Relaxed structures: PtS2

In PtS2, a fraction x of the S atoms was replaced by Te. Every composition used one cell of 12 atoms with 8 of these sites, and the atoms and the lattice relaxed.

Pt2TeS3 (P-3m1), relaxed in HSE06+D3(BJ) (our DFT code) (doubtful: it relaxed to a cell whose proportions differ from the given one's by over 8%):
{"group": "P-3m1", "cell": {"a": 7.247, "c": 5.019}, "sites": [["Pt", "1a", 0, 0, 0], ["Pt", "3e", 0, 0.5, 0], ["S", "6i", 0.168, 0.336, 0.7755], ["Te", "2d", "1/3", "2/3", 0.3239]]}

PtTeS (P3m1), relaxed in rVV10 (our DFT code):
{"group": "P3m1", "cell": {"a": 3.904, "c": 5.033}, "sites": [["Pt", "1b", "1/3", "2/3", 0.0164], ["S", "1a", 0, 0, 0.2541], ["Te", "1c", "2/3", "1/3", 0.7295]]}

PtTeS (P3m1), relaxed in HSE06+D3(BJ) (our DFT code):
{"group": "P3m1", "cell": {"a": 3.788, "c": 4.676}, "sites": [["Pt", "1a", 0, 0, 0.0191], ["S", "1c", "2/3", "1/3", 0.2624], ["Te", "1b", "1/3", "2/3", 0.7185]]}

PtTeS (P3m1), relaxed in rev-vdW-DF2 (CP2K):
{"group": "P3m1", "cell": {"a": 3.861, "c": 5.01}, "sites": [["Pt", "1b", "1/3", "2/3", 0.0212], ["S", "1a", 0, 0, 0.2519], ["Te", "1c", "2/3", "1/3", 0.7269]]}

Pt2Te3S (P-3m1), relaxed in rVV10 (our DFT code):
{"group": "P-3m1", "cell": {"a": 7.956, "c": 5.511}, "sites": [["Pt", "1a", 0, 0, 0], ["Pt", "3e", 0, 0.5, 0], ["S", "2d", "1/3", "2/3", 0.8182], ["Te", "6i", 0.1659, 0.3318, 0.2709]]}

Pt2Te3S (P-3m1), relaxed in HSE06+D3(BJ) (our DFT code):
{"group": "P-3m1", "cell": {"a": 7.738, "c": 5.088}, "sites": [["Pt", "1a", 0, 0, 0], ["Pt", "3e", 0, 0.5, 0], ["S", "2d", "1/3", "2/3", 0.1911], ["Te", "6i", 0.1666, 0.3333, 0.7196]]}
